Relaxed structures: Cu2NiAsS4

In Cu2NiAsS4, one Cu atom in 8 was replaced by Co, Zn or Ag. All runs used one cell of 32 atoms, in which the atoms and the lattice relaxed.

Cu2NiAsS4 (I-42m), relaxed in r2SCAN+rVV10:
{"group": "I-42m", "cell": {"a": 5.22, "c": 10.308}, "sites": [["As", "2b", 0, 0, 0.5], ["Cu", "4d", 0, 0.5, 0.25], ["Ni", "2a", 0, 0, 0], ["S", "8i", 0.2379, 0.2379, 0.1245]]}

Co substituting for Cu in Cu2NiAsS4 (I-42m), 1 in 8, relaxed in r2SCAN:
{"group": "I-4", "cell": {"a": 7.402, "c": 20.712}, "sites": [["As", "8g", 0.2445, 0.2505, 0.1267], ["Co", "2d", 0, 0.5, 0.75], ["Cu", "2a", 0, 0, 0], ["Cu", "2b", 0, 0, 0.5], ["Cu", "2c", 0, 0.5, 0.25], ["Cu", "4e", 0, 0, 0.2515], ["Cu", "4f", 0, 0.5, 0.5023], ["Ni", "8g", 0.2439, 0.254, 0.8753], ["S", "8g", 0.0021, 0.7528, 0.5636], ["S", "8g", 0.0132, 0.2524, 0.3148], ["S", "8g", 0.0141, 0.7477, 0.0628], ["S", "8g", 0.0308, 0.2605, 0.8054]]}

Co substituting for Cu in Cu2NiAsS4 (I-42m), 1 in 8, relaxed in PBEsol:
{"group": "I-4", "cell": {"a": 7.342, "c": 20.582}, "sites": [["As", "8g", 0.2448, 0.2482, 0.1267], ["Co", "2d", 0, 0.5, 0.75], ["Cu", "2a", 0, 0, 0], ["Cu", "2b", 0, 0, 0.5], ["Cu", "2c", 0, 0.5, 0.25], ["Cu", "4e", 0, 0, 0.251], ["Cu", "4f", 0, 0.5, 0.502], ["Ni", "8g", 0.2453, 0.2538, 0.8752], ["S", "8g", 0.006, 0.7522, 0.563], ["S", "8g", 0.0145, 0.2518, 0.3137], ["S", "8g", 0.0171, 0.748, 0.0621], ["S", "8g", 0.03, 0.2605, 0.8056]]}

Co substituting for Cu in Cu2NiAsS4 (I-42m), 1 in 8, relaxed in r2SCAN+rVV10:
{"group": "I-4", "cell": {"a": 7.37, "c": 20.61}, "sites": [["As", "8g", 0.2447, 0.2499, 0.1268], ["Co", "2d", 0, 0.5, 0.75], ["Cu", "2a", 0, 0, 0], ["Cu", "2b", 0, 0, 0.5], ["Cu", "2c", 0, 0.5, 0.25], ["Cu", "4e", 0, 0, 0.2514], ["Cu", "4f", 0, 0.5, 0.5021], ["Ni", "8g", 0.2438, 0.2543, 0.8753], ["S", "8g", 0.0023, 0.7524, 0.5634], ["S", "8g", 0.0131, 0.2522, 0.3146], ["S", "8g", 0.0141, 0.7481, 0.0629], ["S", "8g", 0.0295, 0.2601, 0.8056]]}

Zn substituting for Cu in Cu2NiAsS4 (I-42m), 1 in 8, relaxed in r2SCAN:
{"group": "I-4", "cell": {"a": 7.444, "c": 20.744}, "sites": [["As", "8g", 0.246, 0.7505, 0.3765], ["Cu", "2a", 0, 0, 0], ["Cu", "2b", 0, 0, 0.5], ["Cu", "2c", 0, 0.5, 0.25], ["Cu", "4e", 0, 0, 0.2528], ["Cu", "4f", 0, 0.5, 0.5005], ["Ni", "8g", 0.2487, 0.25, 0.3753], ["S", "8g", 0.012, 0.7495, 0.0625], ["S", "8g", 0.0123, 0.2427, 0.814], ["S", "8g", 0.0127, 0.2517, 0.3133], ["S", "8g", 0.0147, 0.7507, 0.5623], ["Zn", "2d", 0, 0.5, 0.75]]}

Zn substituting for Cu in Cu2NiAsS4 (I-42m), 1 in 8, relaxed in PBEsol:
{"group": "I-4", "cell": {"a": 7.391, "c": 20.631}, "sites": [["As", "8g", 0.246, 0.7508, 0.3768], ["Cu", "2a", 0, 0, 0], ["Cu", "2b", 0, 0, 0.5], ["Cu", "2c", 0, 0.5, 0.25], ["Cu", "4e", 0, 0, 0.2528], ["Cu", "4f", 0, 0.5, 0.5003], ["Ni", "8g", 0.2487, 0.2502, 0.3753], ["S", "8g", 0.0135, 0.2418, 0.8138], ["S", "8g", 0.0148, 0.2518, 0.3126], ["S", "8g", 0.0152, 0.7497, 0.0618], ["S", "8g", 0.0181, 0.7504, 0.5615], ["Zn", "2d", 0, 0.5, 0.75]]}

Zn substituting for Cu in Cu2NiAsS4 (I-42m), 1 in 8, relaxed in r2SCAN+rVV10:
{"group": "I-4", "cell": {"a": 7.412, "c": 20.657}, "sites": [["As", "8g", 0.2458, 0.7505, 0.3765], ["Cu", "2a", 0, 0, 0], ["Cu", "2b", 0, 0, 0.5], ["Cu", "2c", 0, 0.5, 0.25], ["Cu", "4e", 0, 0, 0.2528], ["Cu", "4f", 0, 0.5, 0.5005], ["Ni", "8g", 0.2489, 0.25, 0.3753], ["S", "8g", 0.0118, 0.2427, 0.814], ["S", "8g", 0.0119, 0.7496, 0.0625], ["S", "8g", 0.0128, 0.2518, 0.3132], ["S", "8g", 0.0146, 0.7506, 0.5623], ["Zn", "2d", 0, 0.5, 0.75]]}

Ag substituting for Cu in Cu2NiAsS4 (I-42m), 1 in 8, relaxed in r2SCAN:
{"group": "I-4", "cell": {"a": 7.448, "c": 20.924}, "sites": [["Ag", "2d", 0, 0.5, 0.75], ["As", "8g", 0.2476, 0.252, 0.1231], ["Cu", "2a", 0, 0, 0], ["Cu", "2b", 0, 0, 0.5], ["Cu", "2c", 0, 0.5, 0.25], ["Cu", "4e", 0, 0, 0.2514], ["Cu", "4f", 0, 0.5, 0.5014], ["Ni", "8g", 0.2449, 0.2526, 0.3769], ["S", "8g", 0.0093, 0.2324, 0.8197], ["S", "8g", 0.012, 0.7475, 0.0608], ["S", "8g", 0.0132, 0.251, 0.3125], ["S", "8g", 0.0147, 0.7506, 0.5625]]}

Ag substituting for Cu in Cu2NiAsS4 (I-42m), 1 in 8, relaxed in PBEsol:
{"group": "I-4", "cell": {"a": 7.389, "c": 20.805}, "sites": [["Ag", "2d", 0, 0.5, 0.75], ["As", "8g", 0.2481, 0.7485, 0.3768], ["Cu", "2a", 0, 0, 0], ["Cu", "2b", 0, 0, 0.5], ["Cu", "2c", 0, 0.5, 0.25], ["Cu", "4e", 0, 0, 0.2515], ["Cu", "4f", 0, 0.5, 0.5014], ["Ni", "8g", 0.245, 0.2531, 0.3767], ["S", "8g", 0.0132, 0.2327, 0.8184], ["S", "8g", 0.0142, 0.7478, 0.0603], ["S", "8g", 0.0152, 0.2512, 0.3119], ["S", "8g", 0.0179, 0.7506, 0.5618]]}

Ag substituting for Cu in Cu2NiAsS4 (I-42m), 1 in 8, relaxed in r2SCAN+rVV10:
{"group": "I-4", "cell": {"a": 7.416, "c": 20.826}, "sites": [["Ag", "2d", 0, 0.5, 0.75], ["As", "8g", 0.2476, 0.252, 0.1232], ["Cu", "2a", 0, 0, 0], ["Cu", "2b", 0, 0, 0.5], ["Cu", "2c", 0, 0.5, 0.25], ["Cu", "4e", 0, 0, 0.2515], ["Cu", "4f", 0, 0.5, 0.5017], ["Ni", "8g", 0.2447, 0.2527, 0.3768], ["S", "8g", 0.0097, 0.2324, 0.8195], ["S", "8g", 0.012, 0.7474, 0.0606], ["S", "8g", 0.0128, 0.251, 0.3124], ["S", "8g", 0.0144, 0.7508, 0.5625]]}
